Relaxed structures: KBi2

In KBi2, every Bi atom was replaced by P, Zn, Sn or Pb. Each began in the structure of KBi2, and the atoms and the lattice relaxed within its symmetry.

KBi2 (Fd-3m), relaxed in PBEsol (SIESTA):
{"group": "Fd-3m", "origin": 2, "cell": {"a": 9.533}, "sites": [["Bi", "16c", 0, 0, 0], ["K", "8b", 0.125, 0.125, 0.625]]}

KP2 (Fd-3m), unstable to distortion according to a learned potential, relaxed in PBE (VASP):
{"group": "Fd-3m", "origin": 2, "cell": {"a": 7.893}, "sites": [["K", "8b", 0.125, 0.125, 0.625], ["P", "16c", 0, 0, 0]]}

KP2 (Fd-3m), unstable to distortion according to a learned potential, relaxed in PBE+D3(BJ) (GPAW):
{"group": "Fd-3m", "origin": 2, "cell": {"a": 7.725}, "sites": [["K", "8b", 0.125, 0.125, 0.625], ["P", "16c", 0, 0, 0]]}

KP2 (Fd-3m), unstable to distortion according to a learned potential, relaxed in TPSS (VASP):
{"group": "Fd-3m", "origin": 2, "cell": {"a": 7.908}, "sites": [["K", "8b", 0.125, 0.125, 0.625], ["P", "16c", 0, 0, 0]]}

KP2 (Fd-3m), unstable to distortion according to a learned potential, relaxed in PBEsol (SIESTA):
{"group": "Fd-3m", "origin": 2, "cell": {"a": 7.751}, "sites": [["K", "8b", 0.125, 0.125, 0.625], ["P", "16c", 0, 0, 0]]}

KZn2 (Fd-3m), unstable to distortion according to a learned potential, relaxed in r2SCAN (VASP):
{"group": "Fd-3m", "origin": 2, "cell": {"a": 8.262}, "sites": [["K", "8b", 0.125, 0.125, 0.625], ["Zn", "16c", 0, 0, 0]]}

KZn2 (Fd-3m), unstable to distortion according to a learned potential, relaxed in PBE (VASP):
{"group": "Fd-3m", "origin": 2, "cell": {"a": 8.435}, "sites": [["K", "8b", 0.125, 0.125, 0.625], ["Zn", "16c", 0, 0, 0]]}

KZn2 (Fd-3m), unstable to distortion according to a learned potential, relaxed in PBE+D3(BJ) (GPAW):
{"group": "Fd-3m", "origin": 2, "cell": {"a": 8.201}, "sites": [["K", "8b", 0.125, 0.125, 0.625], ["Zn", "16c", 0, 0, 0]]}

KZn2 (Fd-3m), unstable to distortion according to a learned potential, relaxed in TPSS (VASP):
{"group": "Fd-3m", "origin": 2, "cell": {"a": 8.222}, "sites": [["K", "8b", 0.125, 0.125, 0.625], ["Zn", "16c", 0, 0, 0]]}

KZn2 (Fd-3m), unstable to distortion according to a learned potential, relaxed in PBEsol (SIESTA):
{"group": "Fd-3m", "origin": 2, "cell": {"a": 8.132}, "sites": [["K", "8b", 0.125, 0.125, 0.625], ["Zn", "16c", 0, 0, 0]]}

KSn2 (Fd-3m), relaxed in PBE (VASP):
{"group": "Fd-3m", "origin": 2, "cell": {"a": 9.215}, "sites": [["K", "8b", 0.125, 0.125, 0.625], ["Sn", "16c", 0, 0, 0]]}

KSn2 (Fd-3m), relaxed in PBE+D3(BJ) (GPAW):
{"group": "Fd-3m", "origin": 2, "cell": {"a": 9.02}, "sites": [["K", "8b", 0.125, 0.125, 0.625], ["Sn", "16c", 0, 0, 0]]}

KSn2 (Fd-3m), relaxed in TPSS (VASP):
{"group": "Fd-3m", "origin": 2, "cell": {"a": 9.153}, "sites": [["K", "8b", 0.125, 0.125, 0.625], ["Sn", "16c", 0, 0, 0]]}

KSn2 (Fd-3m), relaxed in PBEsol (SIESTA):
{"group": "Fd-3m", "origin": 2, "cell": {"a": 9.051}, "sites": [["K", "8b", 0.125, 0.125, 0.625], ["Sn", "16c", 0, 0, 0]]}

KPb2 (Fd-3m), relaxed in PBE (VASP):
{"group": "Fd-3m", "origin": 2, "cell": {"a": 9.615}, "sites": [["K", "8b", 0.125, 0.125, 0.625], ["Pb", "16c", 0, 0, 0]]}

KPb2 (Fd-3m), relaxed in PBE+D3(BJ) (GPAW):
{"group": "Fd-3m", "origin": 2, "cell": {"a": 9.413}, "sites": [["K", "8b", 0.125, 0.125, 0.625], ["Pb", "16c", 0, 0, 0]]}

KPb2 (Fd-3m), relaxed in TPSS (VASP):
{"group": "Fd-3m", "origin": 2, "cell": {"a": 9.541}, "sites": [["K", "8b", 0.125, 0.125, 0.625], ["Pb", "16c", 0, 0, 0]]}

KPb2 (Fd-3m), relaxed in PBEsol (SIESTA):
{"group": "Fd-3m", "origin": 2, "cell": {"a": 9.446}, "sites": [["K", "8b", 0.125, 0.125, 0.625], ["Pb", "16c", 0, 0, 0]]}

KSn2 (Fd-3m), held on the lattice of KBi2, relaxed in r2SCAN (VASP):
{"group": "Fd-3m", "origin": 2, "cell": {"a": 9.542}, "sites": [["K", "8b", 0.125, 0.125, 0.625], ["Sn", "16c", 0, 0, 0]]}

KSn2 (Fd-3m), held on the lattice of KBi2, relaxed in PBE (VASP):
{"group": "Fd-3m", "origin": 2, "cell": {"a": 9.618}, "sites": [["K", "8b", 0.125, 0.125, 0.625], ["Sn", "16c", 0, 0, 0]]}

KSn2 (Fd-3m), held on the lattice of KBi2, relaxed in PBE+D3(BJ) (GPAW):
{"group": "Fd-3m", "origin": 2, "cell": {"a": 9.455}, "sites": [["K", "8b", 0.125, 0.125, 0.625], ["Sn", "16c", 0, 0, 0]]}

KSn2 (Fd-3m), held on the lattice of KBi2, relaxed in TPSS (VASP):
{"group": "Fd-3m", "origin": 2, "cell": {"a": 9.578}, "sites": [["K", "8b", 0.125, 0.125, 0.625], ["Sn", "16c", 0, 0, 0]]}

KSn2 (Fd-3m), held on the lattice of KBi2, relaxed in PBEsol (SIESTA):
{"group": "Fd-3m", "origin": 2, "cell": {"a": 9.533}, "sites": [["K", "8b", 0.125, 0.125, 0.625], ["Sn", "16c", 0, 0, 0]]}
